Relaxed structures: WSi2O6

In WSi2O6, one W atom in 4 was replaced by Fe, Nb or Mo. All runs used one cell of 36 atoms, in which the atoms and the lattice relaxed.

WSi2O6 (C2/c), relaxed in r2SCAN:
{"group": "C2/c", "cell": {"a": 9.875, "b": 8.536, "c": 5.097, "beta": 108.25}, "sites": [["O", "8f", 0.124, 0.2293, 0.6768], ["O", "8f", 0.1348, 0.0927, 0.1652], ["O", "8f", 0.1366, 0.4917, 0.9532], ["Si", "8f", 0.1879, 0.4028, 0.7249], ["W", "4e", 0, 0.0696, 0.75]]}

Fe substituting for W in WSi2O6 (C2/c), 1 in 4, spin-polarized, relaxed in r2SCAN:
{"group": "C2", "cell": {"a": 11.768, "b": 8.593, "c": 9.778, "beta": 122.92}, "sites": [["Fe", "2a", 0, 0.4679, 0], ["O", "4c", 0.023, 0.1067, 0.661], ["O", "4c", 0.0305, 0.6116, 0.1604], ["O", "4c", 0.0316, 0.791, 0.6737], ["O", "4c", 0.0721, 0.2913, 0.186], ["O", "4c", 0.0978, 0.8855, 0.9616], ["O", "4c", 0.0978, 0.3699, 0.4606], ["O", "4c", 0.1446, 0.3616, 0.8076], ["O", "4c", 0.1554, 0.8861, 0.2813], ["O", "4c", 0.2027, 0.9641, 0.5676], ["O", "4c", 0.2046, 0.6413, 0.5815], ["O", "4c", 0.2171, 0.4509, 0.0983], ["O", "4c", 0.2451, 0.1381, 0.1069], ["Si", "4c", 0.0001, 0.2778, 0.2912], ["Si", "4c", 0.0163, 0.7875, 0.1933], ["Si", "4c", 0.2354, 0.4653, 0.5486], ["Si", "4c", 0.2444, 0.9659, 0.0432], ["W", "2b", 0, 0.9536, 0.5], ["W", "4c", 0.2226, 0.7947, 0.7284]]}

Fe substituting for W in WSi2O6 (C2/c), 1 in 4, spin-polarized, relaxed in PBEsol:
{"group": "C2", "cell": {"a": 11.773, "b": 8.606, "c": 9.782, "beta": 122.81}, "sites": [["Fe", "2a", 0, 0.4673, 0], ["O", "4c", 0.0231, 0.1067, 0.6593], ["O", "4c", 0.0305, 0.6103, 0.1613], ["O", "4c", 0.0321, 0.792, 0.6723], ["O", "4c", 0.0726, 0.2898, 0.1858], ["O", "4c", 0.0968, 0.8864, 0.9613], ["O", "4c", 0.0971, 0.3706, 0.4609], ["O", "4c", 0.1455, 0.3602, 0.808], ["O", "4c", 0.1556, 0.8861, 0.2812], ["O", "4c", 0.2021, 0.9638, 0.5683], ["O", "4c", 0.2044, 0.642, 0.5818], ["O", "4c", 0.2187, 0.4511, 0.0999], ["O", "4c", 0.2452, 0.1387, 0.1079], ["Si", "4c", 0.0004, 0.2779, 0.2913], ["Si", "4c", 0.0163, 0.7866, 0.1938], ["Si", "4c", 0.2355, 0.4658, 0.5484], ["Si", "4c", 0.2442, 0.9661, 0.0433], ["W", "2b", 0, 0.9535, 0.5], ["W", "4c", 0.2243, 0.7956, 0.7297]]}

Nb substituting for W in WSi2O6 (C2/c), 1 in 4, relaxed in r2SCAN:
{"group": "C2", "cell": {"a": 11.795, "b": 8.57, "c": 9.894, "beta": 124.08}, "sites": [["Nb", "2a", 0, 0.4475, 0], ["O", "4c", 0.0335, 0.1046, 0.6584], ["O", "4c", 0.034, 0.609, 0.1601], ["O", "4c", 0.038, 0.7866, 0.6756], ["O", "4c", 0.0513, 0.2824, 0.1836], ["O", "4c", 0.0985, 0.8745, 0.9631], ["O", "4c", 0.1, 0.3673, 0.4644], ["O", "4c", 0.1487, 0.3747, 0.7912], ["O", "4c", 0.1515, 0.8852, 0.285], ["O", "4c", 0.2064, 0.9656, 0.571], ["O", "4c", 0.2088, 0.644, 0.5847], ["O", "4c", 0.2106, 0.4617, 0.0773], ["O", "4c", 0.2236, 0.1435, 0.0982], ["Si", "4c", 0.0094, 0.2768, 0.7005], ["Si", "4c", 0.0142, 0.7834, 0.1993], ["Si", "4c", 0.2357, 0.4707, 0.5488], ["Si", "4c", 0.2389, 0.9702, 0.0496], ["W", "2b", 0, 0.9455, 0.5], ["W", "4c", 0.2407, 0.8033, 0.741]]}

Nb substituting for W in WSi2O6 (C2/c), 1 in 4, relaxed in PBEsol:
{"group": "C2", "cell": {"a": 11.794, "b": 8.587, "c": 9.91, "beta": 124.09}, "sites": [["Nb", "2b", 0, 0.6969, 0.5], ["O", "4c", 0.0323, 0.3541, 0.1571], ["O", "4c", 0.0328, 0.8578, 0.6593], ["O", "4c", 0.039, 0.0369, 0.175], ["O", "4c", 0.0517, 0.5327, 0.683], ["O", "4c", 0.0974, 0.126, 0.4625], ["O", "4c", 0.0988, 0.6197, 0.9638], ["O", "4c", 0.15, 0.6226, 0.2919], ["O", "4c", 0.1524, 0.1333, 0.7857], ["O", "4c", 0.2058, 0.2153, 0.0719], ["O", "4c", 0.2102, 0.8952, 0.0858], ["O", "4c", 0.2103, 0.7115, 0.5781], ["O", "4c", 0.2243, 0.3939, 0.5992], ["Si", "4c", 0.009, 0.5266, 0.2005], ["Si", "4c", 0.0138, 0.0326, 0.6997], ["Si", "4c", 0.2362, 0.7214, 0.0485], ["Si", "4c", 0.2391, 0.2204, 0.5493], ["W", "2a", 0, 0.1953, 0], ["W", "4c", 0.2418, 0.0537, 0.2421]]}

Nb substituting for W in WSi2O6 (C2/c), 1 in 4, relaxed in HSE06:
{"group": "C2", "cell": {"a": 11.783, "b": 8.564, "c": 9.901, "beta": 124.1}, "sites": [["Nb", "2a", 0, 0.4477, 0], ["O", "4c", 0.0321, 0.1046, 0.657], ["O", "4c", 0.0325, 0.6094, 0.1579], ["O", "4c", 0.0388, 0.787, 0.6756], ["O", "4c", 0.0513, 0.2837, 0.1831], ["O", "4c", 0.098, 0.8765, 0.9616], ["O", "4c", 0.0995, 0.3692, 0.4628], ["O", "4c", 0.1494, 0.3728, 0.7921], ["O", "4c", 0.1519, 0.8831, 0.2867], ["O", "4c", 0.2059, 0.9649, 0.5712], ["O", "4c", 0.2092, 0.4607, 0.076], ["O", "4c", 0.2106, 0.644, 0.5862], ["O", "4c", 0.2249, 0.1432, 0.0999], ["Si", "4c", 0.0091, 0.2766, 0.7006], ["Si", "4c", 0.0137, 0.7833, 0.1994], ["Si", "4c", 0.2361, 0.4709, 0.5486], ["Si", "4c", 0.2395, 0.9702, 0.0501], ["W", "2b", 0, 0.945, 0.5], ["W", "4c", 0.241, 0.8037, 0.7412]]}

Mo substituting for W in WSi2O6 (C2/c), 1 in 4, relaxed in r2SCAN:
{"group": "C2", "cell": {"a": 11.75, "b": 8.53, "c": 9.866, "beta": 124.37}, "sites": [["Mo", "2b", 0, 0.6945, 0.5], ["O", "4c", 0.0359, 0.3547, 0.1598], ["O", "4c", 0.0376, 0.8541, 0.6624], ["O", "4c", 0.042, 0.0335, 0.1771], ["O", "4c", 0.0467, 0.5305, 0.6802], ["O", "4c", 0.1, 0.1181, 0.4644], ["O", "4c", 0.1004, 0.6178, 0.9646], ["O", "4c", 0.1487, 0.6314, 0.2886], ["O", "4c", 0.1494, 0.1341, 0.7854], ["O", "4c", 0.2073, 0.2178, 0.0723], ["O", "4c", 0.2114, 0.8959, 0.0891], ["O", "4c", 0.2116, 0.7163, 0.5784], ["O", "4c", 0.2153, 0.3957, 0.5899], ["Si", "4c", 0.0116, 0.528, 0.201], ["Si", "4c", 0.0135, 0.028, 0.7002], ["Si", "4c", 0.2367, 0.7222, 0.0493], ["Si", "4c", 0.2369, 0.2216, 0.5477], ["W", "2a", 0, 0.1953, 0], ["W", "4c", 0.2486, 0.0552, 0.2492]]}

Mo substituting for W in WSi2O6 (C2/c), 1 in 4, relaxed in PBEsol:
{"group": "C2", "cell": {"a": 11.749, "b": 8.551, "c": 9.873, "beta": 124.39}, "sites": [["Mo", "2b", 0, 0.6943, 0.5], ["O", "4c", 0.035, 0.3539, 0.1594], ["O", "4c", 0.0366, 0.8533, 0.6612], ["O", "4c", 0.0428, 0.0337, 0.1764], ["O", "4c", 0.0467, 0.5311, 0.6787], ["O", "4c", 0.0999, 0.1188, 0.4646], ["O", "4c", 0.1001, 0.6186, 0.9647], ["O", "4c", 0.1491, 0.6306, 0.288], ["O", "4c", 0.1496, 0.133, 0.7852], ["O", "4c", 0.2067, 0.2176, 0.0731], ["O", "4c", 0.21, 0.7164, 0.5782], ["O", "4c", 0.2123, 0.8966, 0.09], ["O", "4c", 0.2157, 0.3964, 0.5904], ["Si", "4c", 0.0111, 0.5275, 0.2013], ["Si", "4c", 0.0128, 0.0274, 0.7002], ["Si", "4c", 0.2374, 0.7226, 0.0492], ["Si", "4c", 0.2377, 0.2222, 0.5478], ["W", "2a", 0, 0.1952, 0], ["W", "4c", 0.2489, 0.0555, 0.2496]]}

Mo substituting for W in WSi2O6 (C2/c), 1 in 4, relaxed in HSE06:
{"group": "C2", "cell": {"a": 11.73, "b": 8.521, "c": 9.869, "beta": 124.38}, "sites": [["Mo", "2b", 0, 0.694, 0.5], ["O", "4c", 0.0348, 0.3548, 0.1585], ["O", "4c", 0.0361, 0.8539, 0.6614], ["O", "4c", 0.0427, 0.0344, 0.1772], ["O", "4c", 0.0476, 0.5308, 0.6806], ["O", "4c", 0.0992, 0.1201, 0.4628], ["O", "4c", 0.0996, 0.6197, 0.9631], ["O", "4c", 0.1494, 0.6295, 0.2904], ["O", "4c", 0.15, 0.1322, 0.787], ["O", "4c", 0.2066, 0.2173, 0.0721], ["O", "4c", 0.2115, 0.7155, 0.5789], ["O", "4c", 0.2123, 0.896, 0.0905], ["O", "4c", 0.2167, 0.3957, 0.5913], ["Si", "4c", 0.0114, 0.5278, 0.2013], ["Si", "4c", 0.0132, 0.0275, 0.7002], ["Si", "4c", 0.2369, 0.7224, 0.0492], ["Si", "4c", 0.2371, 0.2219, 0.5474], ["W", "2a", 0, 0.1952, 0], ["W", "4c", 0.2487, 0.0557, 0.2493]]}
